Relaxed structures: Ba2TiSnO6

Biaxial strain was applied to Ba2TiSnO6 in the (110) plane. Positive strain is tensile. The atoms and the rest of the lattice relaxed, so that the only stress is the imposed one.

Ba2TiSnO6 (P4/mmm), -2% biaxial strain in the (110) plane, relaxed in PBE (VASP):
{"group": "Cmmm", "cell": {"a": 5.709, "b": 5.896, "c": 8.033}, "sites": [["Ba", "4l", 0, 0.5, 0.2573], ["O", "4e", 0.25, 0.25, 0], ["O", "4f", 0.25, 0.25, 0.5], ["O", "4k", 0, 0, 0.2593], ["Sn", "2a", 0, 0, 0], ["Ti", "2d", 0, 0, 0.5]]}

Ba2TiSnO6 (P4/mmm), -3% biaxial strain in the (110) plane, relaxed in PBE (VASP):
{"group": "Cmmm", "cell": {"a": 5.651, "b": 5.933, "c": 7.951}, "sites": [["Ba", "4l", 0, 0.5, 0.2571], ["O", "4e", 0.25, 0.25, 0], ["O", "4f", 0.25, 0.25, 0.5], ["O", "4k", 0, 0, 0.2591], ["Sn", "2a", 0, 0, 0], ["Ti", "2d", 0, 0, 0.5]]}

Ba2TiSnO6 (P4/mmm), -3% biaxial strain in the (110) plane, other dimensions held, relaxed in PBE (VASP):
{"group": "Cmmm", "cell": {"a": 5.651, "b": 5.825, "c": 7.951}, "sites": [["Ba", "4l", 0, 0.5, 0.257], ["O", "4e", 0.25, 0.25, 0], ["O", "4f", 0.25, 0.25, 0.5], ["O", "4k", 0, 0, 0.259], ["Sn", "2a", 0, 0, 0], ["Ti", "2d", 0, 0, 0.5]]}
